Crystal record: BiScInN3 (I4mm)

BiScInN3 was derived from YScInN3 (I4mm; itself made from ScN by substitution) by replacing Y by Bi. Relaxed with r2SCAN (GPAW) in place of r2SCAN (VASP), this cell has proportions that differ by 4%, so its geometry is uncertain.

How was it computed?
Structure relaxed by r2SCAN in the program VASP. Relaxed separately: PBEsol (Quantum ESPRESSO) and the machine-learned potential PET-MAD-S 1.6.

Computing times, on virtual CPUs of a shared server
Method | k-points | One run
r2SCAN (VASP) | 10×10×10 | not given
r2SCAN (GPAW) | 10×10×10 | 36 min on 8 CPUs
PBEsol (Quantum ESPRESSO) | 10×10×10 | not given
PET-MAD-S 1.6 | n/a | under 1 s on 1 CPU
One run is the wall time to compute the 6-atom cell from scratch, at fixed geometry with those k-points, plus any analysis of its bands, orbitals and charges, which differs between methods.

The density of states is a broadened average over interpolated bands, and can be 20% or more from the value at the Fermi level itself.

Where are the atoms?
{"space_group": "I4mm (No. 107)", "abc_angstrom": [3.348, 3.348, 15.054], "angles": [90, 90, 90], "sites": [["N", "2a", 0, 0, 0.1653], ["N", "2a", 0, 0, 0.8098], ["N", "2a", 0, 0, 0.5126], ["Sc", "2a", 0, 0, 0.6669], ["Bi", "2a", 0, 0, 0.3297], ["In", "2a", 0, 0, 0.0157]]}

What is known of its stability?
At 0 K, PET-MAD-S 1.6 finds no imaginary vibration in a supercell of 24 atoms.

What does the calculation predict?
Method | Formation energy (eV/atom) | Volume per atom (Å³) | Bulk modulus (GPa) | Density of states at E_F (states/eV per atom)
r2SCAN | −0.300 | 14.06 | n/a | 0.07
PBEsol | −0.277 | 13.70 | n/a | 0.10
PET-MAD-S 1.6 | −0.330 | 13.73 | 125 | n/a

It has no band gap in r2SCAN, and the states at the Fermi level are mainly N p and In s.